Relaxed structures: TaPd2Zn

In TaPd2Zn, every Zn atom was replaced by Ga or In. Each began in the structure of TaPd2Zn, and the atoms and the lattice relaxed within its symmetry.

TaPd2Zn (P4/mmm), relaxed in r2SCAN (our DFT code):
{"group": "P4/mmm", "cell": {"a": 2.838, "c": 7.439}, "sites": [["Pd", "2h", 0.5, 0.5, 0.2673], ["Ta", "1a", 0, 0, 0], ["Zn", "1b", 0, 0, 0.5]]}

TaPd2Zn (P4/mmm), relaxed in PBEsol (our DFT code):
{"group": "P4/mmm", "cell": {"a": 2.822, "c": 7.404}, "sites": [["Pd", "2h", 0.5, 0.5, 0.2661], ["Ta", "1a", 0, 0, 0], ["Zn", "1b", 0, 0, 0.5]]}

TaPd2Zn (P4/mmm), relaxed in WC (GPAW):
{"group": "P4/mmm", "cell": {"a": 2.832, "c": 7.413}, "sites": [["Pd", "2h", 0.5, 0.5, 0.2661], ["Ta", "1a", 0, 0, 0], ["Zn", "1b", 0, 0, 0.5]]}

TaPd2Zn (P4/mmm), relaxed in OFR2 (VASP):
{"group": "P4/mmm", "cell": {"a": 2.823, "c": 7.427}, "sites": [["Pd", "2h", 0.5, 0.5, 0.2664], ["Ta", "1a", 0, 0, 0], ["Zn", "1b", 0, 0, 0.5]]}

TaPd2Zn (P4/mmm), relaxed in r2SCAN+rVV10 (VASP):
{"group": "P4/mmm", "cell": {"a": 2.834, "c": 7.425}, "sites": [["Pd", "2h", 0.5, 0.5, 0.2676], ["Ta", "1a", 0, 0, 0], ["Zn", "1b", 0, 0, 0.5]]}

TaPd2Zn (P4/mmm), relaxed in HSE06 (our DFT code):
{"group": "P4/mmm", "cell": {"a": 2.847, "c": 7.438}, "sites": [["Pd", "2h", 0.5, 0.5, 0.265], ["Ta", "1a", 0, 0, 0], ["Zn", "1b", 0, 0, 0.5]]}

TaPd2Zn (P4/mmm), relaxed in HISS (our DFT code):
{"group": "P4/mmm", "cell": {"a": 2.844, "c": 7.403}, "sites": [["Pd", "2h", 0.5, 0.5, 0.2663], ["Ta", "1a", 0, 0, 0], ["Zn", "1b", 0, 0, 0.5]]}

TaPd2Ga (P4/mmm), relaxed in PBEsol (our DFT code):
{"group": "P4/mmm", "cell": {"a": 2.873, "c": 7.255}, "sites": [["Ga", "1b", 0, 0, 0.5], ["Pd", "2h", 0.5, 0.5, 0.271], ["Ta", "1a", 0, 0, 0]]}

TaPd2Ga (P4/mmm), relaxed in WC (GPAW):
{"group": "P4/mmm", "cell": {"a": 2.883, "c": 7.27}, "sites": [["Ga", "1b", 0, 0, 0.5], ["Pd", "2h", 0.5, 0.5, 0.2706], ["Ta", "1a", 0, 0, 0]]}

TaPd2Ga (P4/mmm), relaxed in OFR2 (VASP):
{"group": "P4/mmm", "cell": {"a": 2.873, "c": 7.262}, "sites": [["Ga", "1b", 0, 0, 0.5], ["Pd", "2h", 0.5, 0.5, 0.2719], ["Ta", "1a", 0, 0, 0]]}

TaPd2In (P4/mmm), relaxed in r2SCAN (our DFT code):
{"group": "P4/mmm", "cell": {"a": 2.953, "c": 7.687}, "sites": [["In", "1b", 0, 0, 0.5], ["Pd", "2h", 0.5, 0.5, 0.245], ["Ta", "1a", 0, 0, 0]]}

TaPd2In (P4/mmm), relaxed in PBEsol (our DFT code):
{"group": "P4/mmm", "cell": {"a": 2.931, "c": 7.662}, "sites": [["In", "1b", 0, 0, 0.5], ["Pd", "2h", 0.5, 0.5, 0.2443], ["Ta", "1a", 0, 0, 0]]}

TaPd2In (P4/mmm), relaxed in WC (GPAW):
{"group": "P4/mmm", "cell": {"a": 2.937, "c": 7.684}, "sites": [["In", "1b", 0, 0, 0.5], ["Pd", "2h", 0.5, 0.5, 0.2443], ["Ta", "1a", 0, 0, 0]]}

TaPd2In (P4/mmm), relaxed in OFR2 (VASP):
{"group": "P4/mmm", "cell": {"a": 2.934, "c": 7.678}, "sites": [["In", "1b", 0, 0, 0.5], ["Pd", "2h", 0.5, 0.5, 0.2445], ["Ta", "1a", 0, 0, 0]]}

TaPd2In (P4/mmm), relaxed in r2SCAN+rVV10 (VASP):
{"group": "P4/mmm", "cell": {"a": 2.946, "c": 7.679}, "sites": [["In", "1b", 0, 0, 0.5], ["Pd", "2h", 0.5, 0.5, 0.2453], ["Ta", "1a", 0, 0, 0]]}

TaPd2In (P4/mmm), relaxed in HSE06 (our DFT code):
{"group": "P4/mmm", "cell": {"a": 2.968, "c": 7.588}, "sites": [["In", "1b", 0, 0, 0.5], ["Pd", "2h", 0.5, 0.5, 0.2471], ["Ta", "1a", 0, 0, 0]]}

TaPd2In (P4/mmm), relaxed in HISS (our DFT code):
{"group": "P4/mmm", "cell": {"a": 2.968, "c": 7.535}, "sites": [["In", "1b", 0, 0, 0.5], ["Pd", "2h", 0.5, 0.5, 0.2492], ["Ta", "1a", 0, 0, 0]]}
